Relaxed structures: PbZnSSe

In PbZnSSe, every Zn atom was replaced by Mg, Cd or Hg. Each began in the structure of PbZnSSe, and the atoms and the lattice relaxed within its symmetry.

PbCdSSe (R3m), held on the lattice of PbZnSSe, relaxed in PBEsol (GPAW):
{"group": "R3m", "cell": {"a": 3.882, "c": 20.091}, "sites": [["Cd", "3a", 0, 0, 0.4956], ["Pb", "3a", 0, 0, 0.0026], ["S", "3a", 0, 0, 0.7598], ["Se", "3a", 0, 0, 0.242]]}
